Relaxed structures: Al26TeP27

A second Te atom was put on Al sites at different distances from the first, in Te-doped AlP. All runs used one cell of 54 atoms, in which the atoms and the lattice relaxed.

Al26TeP27 (F-43m), spin-polarized, relaxed in r2SCAN (our DFT code):
{"group": "F-43m", "cell": {"a": 16.511}, "sites": [["Al", "16e", 0.1665, 0.1665, 0.3335], ["Al", "16e", 0.1667, 0.1667, 0.6667], ["Al", "24f", 0, 0, 0.3335], ["Al", "48h", 0.0011, 0.1688, 0.8312], ["P", "4d", 0.25, 0.25, 0.75], ["P", "16e", 0.0833, 0.0833, 0.4167], ["P", "16e", 0.0935, 0.0935, 0.0935], ["P", "24g", 0.0837, 0.25, 0.25], ["P", "48h", 0.0833, 0.0833, 0.7498], ["Te", "4a", 0, 0, 0]]}

Al26TeP27 (F-43m), spin-polarized, relaxed in PBEsol (our DFT code):
{"group": "F-43m", "cell": {"a": 16.479}, "sites": [["Al", "16e", 0.1665, 0.1665, 0.3335], ["Al", "16e", 0.1667, 0.1667, 0.6667], ["Al", "24f", 0, 0, 0.3336], ["Al", "48h", 0.0014, 0.1688, 0.8312], ["P", "4d", 0.25, 0.25, 0.75], ["P", "16e", 0.0833, 0.0833, 0.4167], ["P", "16e", 0.0932, 0.0932, 0.0932], ["P", "24g", 0.0838, 0.25, 0.25], ["P", "48h", 0.0833, 0.0833, 0.7497], ["Te", "4a", 0, 0, 0]]}

Al26TeP27 (F-43m), spin-polarized, relaxed in optPBE-vdW (VASP):
{"group": "F-43m", "cell": {"a": 16.627}, "sites": [["Al", "16e", 0.1665, 0.1665, 0.3335], ["Al", "16e", 0.1667, 0.1667, 0.6667], ["Al", "24f", 0, 0, 0.3335], ["Al", "48h", 0.0011, 0.1688, 0.8312], ["P", "4d", 0.25, 0.25, 0.75], ["P", "16e", 0.0833, 0.0833, 0.4167], ["P", "16e", 0.0938, 0.0938, 0.0938], ["P", "24g", 0.0837, 0.25, 0.25], ["P", "48h", 0.0833, 0.0833, 0.7499], ["Te", "4a", 0, 0, 0]]}

Al26TeP27 (F-43m), spin-polarized, relaxed in r2SCAN+D3(BJ)-ATM (our DFT code):
{"group": "F-43m", "cell": {"a": 16.455}, "sites": [["Al", "16e", 0.1665, 0.1665, 0.3335], ["Al", "16e", 0.1667, 0.1667, 0.6667], ["Al", "24f", 0, 0, 0.3336], ["Al", "48h", 0.0012, 0.1688, 0.8312], ["P", "4d", 0.25, 0.25, 0.75], ["P", "16e", 0.0833, 0.0833, 0.4167], ["P", "16e", 0.0934, 0.0934, 0.0934], ["P", "24g", 0.0837, 0.25, 0.25], ["P", "48h", 0.0833, 0.0833, 0.7498], ["Te", "4a", 0, 0, 0]]}

Al25Te2P27 (Cm), close pair, relaxed in r2SCAN (our DFT code):
{"group": "Cm", "cell": {"a": 20.325, "b": 11.763, "c": 11.664, "beta": 125.02}, "sites": [["Al", "2a", 0.0036, 0, 0.3369], ["Al", "2a", 0.1675, 0.5, 0.3348], ["Al", "2a", 0.1675, 0.5, 0.6669], ["Al", "2a", 0.169, 0.5, 0.0023], ["Al", "2a", 0.3314, 0, 0.6647], ["Al", "2a", 0.3339, 0, 0.3336], ["Al", "2a", 0.334, 0, 0.001], ["Al", "4b", 0.0005, 0.3337, 0.3339], ["Al", "4b", 0.0022, 0.3394, 0.0025], ["Al", "4b", 0.0022, 0.3394, 0.6685], ["Al", "4b", 0.1648, 0.1642, 0.3306], ["Al", "4b", 0.1649, 0.1643, 0.6658], ["Al", "4b", 0.1756, 0.1766, 0.009], ["Al", "4b", 0.3264, 0.325, 0.6597], ["Al", "4b", 0.3335, 0.3324, 0.3304], ["Al", "4b", 0.3335, 0.3324, 0.0034], ["P", "2a", 0.0848, 0, 0.2533], ["P", "2a", 0.0849, 0, 0.5831], ["P", "2a", 0.1151, 0, 0.9483], ["P", "2a", 0.2517, 0.5, 0.585], ["P", "2a", 0.252, 0.5, 0.2527], ["P", "2a", 0.252, 0.5, 0.9181], ["P", "2a", 0.4165, 0, 0.5843], ["P", "2a", 0.4165, 0, 0.9154], ["P", "2a", 0.4175, 0, 0.2509], ["P", "4b", 0.0845, 0.3338, 0.2513], ["P", "4b", 0.0845, 0.3338, 0.5844], ["P", "4b", 0.0854, 0.3344, 0.9187], ["P", "4b", 0.2452, 0.1628, 0.5785], ["P", "4b", 0.2521, 0.1678, 0.2546], ["P", "4b", 0.2521, 0.1678, 0.9163], ["P", "4b", 0.4067, 0.3084, 0.9058], ["P", "4b", 0.4068, 0.3084, 0.5743], ["P", "4b", 0.4189, 0.3341, 0.2523], ["Te", "2a", 0.4862, 0.5, 0.9523], ["Te", "2a", 0.4865, 0.5, 0.6865]]}

Al25Te2P27 (Cm), close pair, relaxed in PBEsol (our DFT code):
{"group": "Cm", "cell": {"a": 20.267, "b": 11.739, "c": 11.634, "beta": 125.03}, "sites": [["Al", "2a", 0.0035, 0, 0.3368], ["Al", "2a", 0.1679, 0.5, 0.3355], ["Al", "2a", 0.1679, 0.5, 0.667], ["Al", "2a", 0.1693, 0.5, 0.0027], ["Al", "2a", 0.3312, 0, 0.6645], ["Al", "2a", 0.3338, 0, 0.3332], ["Al", "2a", 0.3338, 0, 0.0011], ["Al", "4b", 0.0006, 0.3338, 0.3339], ["Al", "4b", 0.0026, 0.34, 0.0032], ["Al", "4b", 0.0026, 0.3401, 0.6688], ["Al", "4b", 0.1645, 0.1641, 0.33], ["Al", "4b", 0.1646, 0.1642, 0.6657], ["Al", "4b", 0.1755, 0.1773, 0.0088], ["Al", "4b", 0.3268, 0.3252, 0.6602], ["Al", "4b", 0.3335, 0.3325, 0.3301], ["Al", "4b", 0.3336, 0.3326, 0.0038], ["P", "2a", 0.0832, 0, 0.2491], ["P", "2a", 0.0834, 0, 0.5839], ["P", "2a", 0.1147, 0, 0.9476], ["P", "2a", 0.2522, 0.5, 0.9181], ["P", "2a", 0.2522, 0.5, 0.253], ["P", "2a", 0.2524, 0.5, 0.5857], ["P", "2a", 0.4162, 0, 0.584], ["P", "2a", 0.4162, 0, 0.9152], ["P", "2a", 0.4175, 0, 0.2509], ["P", "4b", 0.0848, 0.334, 0.2519], ["P", "4b", 0.0848, 0.334, 0.5844], ["P", "4b", 0.0854, 0.3349, 0.9188], ["P", "4b", 0.2449, 0.1627, 0.5782], ["P", "4b", 0.252, 0.1677, 0.2547], ["P", "4b", 0.252, 0.1678, 0.916], ["P", "4b", 0.4071, 0.3077, 0.5743], ["P", "4b", 0.4071, 0.3079, 0.9066], ["P", "4b", 0.4192, 0.3342, 0.2526], ["Te", "2a", 0.4857, 0.5, 0.9523], ["Te", "2a", 0.4858, 0.5, 0.6851]]}

Al25Te2P27 (Cm), close pair, relaxed in optPBE-vdW (VASP):
{"group": "Cm", "cell": {"a": 20.474, "b": 11.846, "c": 11.75, "beta": 125.02}, "sites": [["Al", "2a", 0.0037, 0, 0.6704], ["Al", "2a", 0.1675, 0.5, 0.6682], ["Al", "2a", 0.1675, 0.5, 0.0002], ["Al", "2a", 0.1688, 0.5, 0.3355], ["Al", "2a", 0.3315, 0, 0.9982], ["Al", "2a", 0.3339, 0, 0.6668], ["Al", "2a", 0.3339, 0, 0.3344], ["Al", "4b", 0.0005, 0.3337, 0.6672], ["Al", "4b", 0.0022, 0.3394, 0.0018], ["Al", "4b", 0.0022, 0.3394, 0.336], ["Al", "4b", 0.165, 0.1642, 0.6643], ["Al", "4b", 0.165, 0.1643, 0.9991], ["Al", "4b", 0.1756, 0.1767, 0.3422], ["Al", "4b", 0.3265, 0.3251, 0.9931], ["Al", "4b", 0.3334, 0.3324, 0.6634], ["Al", "4b", 0.3335, 0.3324, 0.3368], ["P", "2a", 0.0851, 0, 0.587], ["P", "2a", 0.0851, 0, 0.9164], ["P", "2a", 0.1155, 0, 0.2821], ["P", "2a", 0.2517, 0.5, 0.9183], ["P", "2a", 0.2519, 0.5, 0.2513], ["P", "2a", 0.2519, 0.5, 0.5859], ["P", "2a", 0.4166, 0, 0.9176], ["P", "2a", 0.4166, 0, 0.2489], ["P", "2a", 0.4175, 0, 0.5842], ["P", "4b", 0.0845, 0.3337, 0.9177], ["P", "4b", 0.0845, 0.3337, 0.5847], ["P", "4b", 0.0852, 0.3343, 0.2519], ["P", "4b", 0.2454, 0.1629, 0.9121], ["P", "4b", 0.252, 0.1679, 0.5877], ["P", "4b", 0.252, 0.1679, 0.2497], ["P", "4b", 0.4063, 0.3078, 0.239], ["P", "4b", 0.4064, 0.3077, 0.907], ["P", "4b", 0.419, 0.3342, 0.5857], ["Te", "2a", 0.4862, 0.5, 0.2863], ["Te", "2a", 0.4863, 0.5, 0.0193]]}

Al25Te2P27 (Cm), close pair, relaxed in r2SCAN+D3(BJ)-ATM (our DFT code):
{"group": "Cm", "cell": {"a": 20.252, "b": 11.724, "c": 11.622, "beta": 125.02}, "sites": [["Al", "2a", 0.0035, 0, 0.3369], ["Al", "2a", 0.1676, 0.5, 0.335], ["Al", "2a", 0.1677, 0.5, 0.667], ["Al", "2a", 0.1691, 0.5, 0.0024], ["Al", "2a", 0.3313, 0, 0.6646], ["Al", "2a", 0.3339, 0, 0.3335], ["Al", "2a", 0.3339, 0, 0.001], ["Al", "4b", 0.0006, 0.3337, 0.3339], ["Al", "4b", 0.0023, 0.3396, 0.6686], ["Al", "4b", 0.0023, 0.3396, 0.0027], ["Al", "4b", 0.1647, 0.1642, 0.3304], ["Al", "4b", 0.1648, 0.1643, 0.6658], ["Al", "4b", 0.1755, 0.1767, 0.0089], ["Al", "4b", 0.3264, 0.3249, 0.6597], ["Al", "4b", 0.3336, 0.3324, 0.3303], ["Al", "4b", 0.3336, 0.3324, 0.0035], ["P", "2a", 0.0845, 0, 0.2525], ["P", "2a", 0.0845, 0, 0.5833], ["P", "2a", 0.115, 0, 0.9482], ["P", "2a", 0.2519, 0.5, 0.5852], ["P", "2a", 0.2521, 0.5, 0.2528], ["P", "2a", 0.2521, 0.5, 0.9181], ["P", "2a", 0.4165, 0, 0.5843], ["P", "2a", 0.4165, 0, 0.9154], ["P", "2a", 0.4175, 0, 0.2509], ["P", "4b", 0.0846, 0.3339, 0.2514], ["P", "4b", 0.0846, 0.3339, 0.5844], ["P", "4b", 0.0854, 0.3345, 0.9187], ["P", "4b", 0.245, 0.1627, 0.5784], ["P", "4b", 0.2521, 0.1678, 0.2545], ["P", "4b", 0.2521, 0.1678, 0.9163], ["P", "4b", 0.4068, 0.3081, 0.5743], ["P", "4b", 0.4068, 0.3081, 0.9059], ["P", "4b", 0.4191, 0.3341, 0.2524], ["Te", "2a", 0.486, 0.5, 0.6861], ["Te", "2a", 0.4861, 0.5, 0.9526]]}

Al25Te2P27 (Imm2), middle pair, relaxed in r2SCAN (our DFT code):
{"group": "Imm2", "cell": {"a": 11.652, "b": 11.78, "c": 16.63}, "sites": [["Al", "2a", 0, 0, 0.3342], ["Al", "4c", 0.1661, 0.5, 0.1696], ["Al", "4c", 0.1672, 0.5, 0.8336], ["Al", "4c", 0.1692, 0.5, 0.5016], ["Al", "4d", 0, 0.3333, 0.3352], ["Al", "4d", 0, 0.34, 0.6677], ["Al", "4d", 0, 0.3416, 0.0047], ["Al", "8e", 0.1652, 0.1661, 0.1681], ["Al", "8e", 0.1697, 0.1738, 0.8332], ["Al", "8e", 0.1715, 0.1686, 0.4982], ["P", "2b", 0, 0.5, 0.2526], ["P", "2b", 0, 0.5, 0.5818], ["P", "2b", 0, 0.5, 0.9174], ["P", "4c", 0.1669, 0, 0.4181], ["P", "4c", 0.1729, 0, 0.0908], ["P", "4c", 0.1771, 0, 0.7618], ["P", "4d", 0, 0.1673, 0.2525], ["P", "4d", 0, 0.1911, 0.5725], ["P", "4d", 0, 0.2004, 0.9057], ["P", "8e", 0.1673, 0.3342, 0.0865], ["P", "8e", 0.168, 0.3354, 0.7489], ["P", "8e", 0.1681, 0.3342, 0.4177], ["Te", "2a", 0, 0, 0.6552], ["Te", "2a", 0, 0, 0.9713]]}

Al25Te2P27 (Imm2), middle pair, relaxed in PBEsol (our DFT code):
{"group": "Imm2", "cell": {"a": 11.621, "b": 11.759, "c": 16.566}, "sites": [["Al", "2a", 0, 0, 0.666], ["Al", "4c", 0.1673, 0.5, 0.1662], ["Al", "4c", 0.1673, 0.5, 0.8296], ["Al", "4c", 0.1691, 0.5, 0.4993], ["Al", "4d", 0, 0.3333, 0.665], ["Al", "4d", 0, 0.3405, 0.3322], ["Al", "4d", 0, 0.3429, 0.994], ["Al", "8e", 0.1649, 0.1661, 0.8323], ["Al", "8e", 0.1692, 0.174, 0.1667], ["Al", "8e", 0.1717, 0.1683, 0.5018], ["P", "2b", 0, 0.5, 0.0825], ["P", "2b", 0, 0.5, 0.4188], ["P", "2b", 0, 0.5, 0.7473], ["P", "4c", 0.1667, 0, 0.5819], ["P", "4c", 0.1709, 0, 0.9111], ["P", "4c", 0.1745, 0, 0.2381], ["P", "4d", 0, 0.1672, 0.7477], ["P", "4d", 0, 0.1917, 0.4276], ["P", "4d", 0, 0.2017, 0.0932], ["P", "8e", 0.1679, 0.3346, 0.9129], ["P", "8e", 0.168, 0.334, 0.5825], ["P", "8e", 0.1682, 0.3359, 0.2512], ["Te", "2a", 0, 0, 0.0281], ["Te", "2a", 0, 0, 0.3455]]}

Al25Te2P27 (Imm2), middle pair, relaxed in optPBE-vdW (VASP):
{"group": "Imm2", "cell": {"a": 11.717, "b": 11.862, "c": 16.78}, "sites": [["Al", "2a", 0, 0, 0.6657], ["Al", "4c", 0.167, 0.5, 0.1664], ["Al", "4c", 0.1681, 0.5, 0.829], ["Al", "4c", 0.169, 0.5, 0.499], ["Al", "4d", 0, 0.3336, 0.6648], ["Al", "4d", 0, 0.34, 0.3324], ["Al", "4d", 0, 0.3421, 0.9944], ["Al", "8e", 0.1654, 0.1665, 0.8317], ["Al", "8e", 0.169, 0.1731, 0.1669], ["Al", "8e", 0.1718, 0.1688, 0.5021], ["P", "2b", 0, 0.5, 0.0821], ["P", "2b", 0, 0.5, 0.4183], ["P", "2b", 0, 0.5, 0.7476], ["P", "4c", 0.167, 0, 0.5819], ["P", "4c", 0.1733, 0, 0.9088], ["P", "4c", 0.1741, 0, 0.2375], ["P", "4d", 0, 0.1673, 0.7474], ["P", "4d", 0, 0.1936, 0.4292], ["P", "4d", 0, 0.2014, 0.0935], ["P", "8e", 0.1678, 0.3353, 0.251], ["P", "8e", 0.1678, 0.3347, 0.913], ["P", "8e", 0.1686, 0.3341, 0.5828], ["Te", "2a", 0, 0, 0.0272], ["Te", "2a", 0, 0, 0.3512]]}

Al25Te2P27 (Imm2), middle pair, relaxed in r2SCAN+D3(BJ)-ATM (our DFT code):
{"group": "Imm2", "cell": {"a": 11.585, "b": 11.748, "c": 16.587}, "sites": [["Al", "2a", 0, 0, 0.6656], ["Al", "4c", 0.1671, 0.5, 0.1662], ["Al", "4c", 0.1685, 0.5, 0.8288], ["Al", "4c", 0.1693, 0.5, 0.4992], ["Al", "4d", 0, 0.3336, 0.6648], ["Al", "4d", 0, 0.3403, 0.3325], ["Al", "4d", 0, 0.3426, 0.994], ["Al", "8e", 0.165, 0.1664, 0.8319], ["Al", "8e", 0.1686, 0.1733, 0.167], ["Al", "8e", 0.1718, 0.1689, 0.502], ["P", "2b", 0, 0.5, 0.082], ["P", "2b", 0, 0.5, 0.4186], ["P", "2b", 0, 0.5, 0.7474], ["P", "4c", 0.167, 0, 0.5816], ["P", "4c", 0.1719, 0, 0.9095], ["P", "4c", 0.1725, 0, 0.2377], ["P", "4d", 0, 0.1673, 0.7472], ["P", "4d", 0, 0.1937, 0.4289], ["P", "4d", 0, 0.2015, 0.0928], ["P", "8e", 0.1678, 0.3357, 0.251], ["P", "8e", 0.168, 0.3348, 0.9127], ["P", "8e", 0.1687, 0.3343, 0.5829], ["Te", "2a", 0, 0, 0.0279], ["Te", "2a", 0, 0, 0.3518]]}

Al25Te2P27 (R3m), far pair, relaxed in r2SCAN (our DFT code):
{"group": "R3m", "cell": {"a": 11.704, "c": 28.874}, "sites": [["Al", "3a", 0, 0, 0.667], ["Al", "9b", 0.1046, 0.5523, 0.8877], ["Al", "9b", 0.1051, 0.5526, 0.5538], ["Al", "9b", 0.1109, 0.5554, 0.2228], ["Al", "9b", 0.2218, 0.4436, 0.4445], ["Al", "9b", 0.2219, 0.4437, 0.7795], ["Al", "9b", 0.2221, 0.4442, 0.1131], ["Al", "18c", 0.003, 0.3349, 0.3338], ["P", "3a", 0, 0, 0.2365], ["P", "3a", 0, 0, 0.584], ["P", "3a", 0, 0, 0.9032], ["P", "9b", 0.1103, 0.5552, 0.8058], ["P", "9b", 0.1109, 0.5554, 0.4718], ["P", "9b", 0.1109, 0.5555, 0.1399], ["P", "9b", 0.2104, 0.4207, 0.0322], ["P", "9b", 0.2112, 0.4225, 0.6984], ["P", "9b", 0.2221, 0.111, 0.6949], ["P", "18c", 0.0002, 0.3331, 0.9175], ["Te", "3a", 0, 0, 0.325], ["Te", "3a", 0, 0, 0.9931]]}

Al25Te2P27 (R3m), far pair, relaxed in PBEsol (our DFT code):
{"group": "R3m", "cell": {"a": 11.672, "c": 28.809}, "sites": [["Al", "3a", 0, 0, 0.667], ["Al", "9b", 0.1043, 0.5522, 0.8879], ["Al", "9b", 0.1047, 0.5523, 0.5537], ["Al", "9b", 0.1109, 0.5555, 0.2228], ["Al", "9b", 0.2218, 0.4436, 0.4445], ["Al", "9b", 0.222, 0.4441, 0.7796], ["Al", "9b", 0.2222, 0.1111, 0.4467], ["Al", "18c", 0.003, 0.3349, 0.3336], ["P", "3a", 0, 0, 0.2367], ["P", "3a", 0, 0, 0.584], ["P", "3a", 0, 0, 0.9026], ["P", "9b", 0.1103, 0.5551, 0.8059], ["P", "9b", 0.1107, 0.5553, 0.14], ["P", "9b", 0.1108, 0.5554, 0.4717], ["P", "9b", 0.2112, 0.4223, 0.0322], ["P", "9b", 0.2123, 0.4246, 0.6982], ["P", "9b", 0.222, 0.111, 0.6949], ["P", "18c", 0.0001, 0.3329, 0.9175], ["Te", "3a", 0, 0, 0.3262], ["Te", "3a", 0, 0, 0.9928]]}

Al25Te2P27 (R3m), far pair, relaxed in optPBE-vdW (VASP):
{"group": "R3m", "cell": {"a": 11.791, "c": 29.079}, "sites": [["Al", "3a", 0, 0, 0.667], ["Al", "9b", 0.1047, 0.5524, 0.8878], ["Al", "9b", 0.105, 0.5525, 0.5537], ["Al", "9b", 0.1109, 0.5554, 0.2228], ["Al", "9b", 0.2218, 0.4437, 0.4445], ["Al", "9b", 0.2219, 0.4438, 0.7795], ["Al", "9b", 0.222, 0.444, 0.1131], ["Al", "18c", 0.003, 0.3353, 0.3338], ["P", "3a", 0, 0, 0.2366], ["P", "3a", 0, 0, 0.584], ["P", "3a", 0, 0, 0.9024], ["P", "9b", 0.1104, 0.5552, 0.8059], ["P", "9b", 0.1107, 0.5553, 0.4718], ["P", "9b", 0.1109, 0.5554, 0.1399], ["P", "9b", 0.2097, 0.4195, 0.0323], ["P", "9b", 0.211, 0.422, 0.6985], ["P", "9b", 0.2222, 0.1111, 0.6948], ["P", "18c", 0.0001, 0.333, 0.9175], ["Te", "3a", 0, 0, 0.326], ["Te", "3a", 0, 0, 0.9924]]}

Al25Te2P27 (R3m), far pair, relaxed in r2SCAN+D3(BJ)-ATM (our DFT code):
{"group": "R3m", "cell": {"a": 11.661, "c": 28.782}, "sites": [["Al", "3a", 0, 0, 0.6671], ["Al", "9b", 0.1044, 0.5522, 0.8877], ["Al", "9b", 0.105, 0.5525, 0.5537], ["Al", "9b", 0.1109, 0.5554, 0.2229], ["Al", "9b", 0.2218, 0.4436, 0.4445], ["Al", "9b", 0.222, 0.444, 0.7795], ["Al", "9b", 0.2222, 0.4444, 0.1132], ["Al", "18c", 0.0029, 0.3347, 0.3338], ["P", "3a", 0, 0, 0.2362], ["P", "3a", 0, 0, 0.5841], ["P", "3a", 0, 0, 0.9029], ["P", "9b", 0.1102, 0.5551, 0.8058], ["P", "9b", 0.1107, 0.5554, 0.4718], ["P", "9b", 0.1108, 0.5554, 0.14], ["P", "9b", 0.2106, 0.4212, 0.0323], ["P", "9b", 0.2115, 0.423, 0.6983], ["P", "9b", 0.2221, 0.1111, 0.6949], ["P", "18c", 0.0003, 0.333, 0.9175], ["Te", "3a", 0, 0, 0.3249], ["Te", "3a", 0, 0, 0.993]]}

AlP (F-43m), relaxed in r2SCAN+D3(BJ)-ATM (our DFT code):
{"group": "F-43m", "cell": {"a": 5.461}, "sites": [["Al", "4a", 0, 0, 0], ["P", "4d", 0.25, 0.25, 0.75]]}
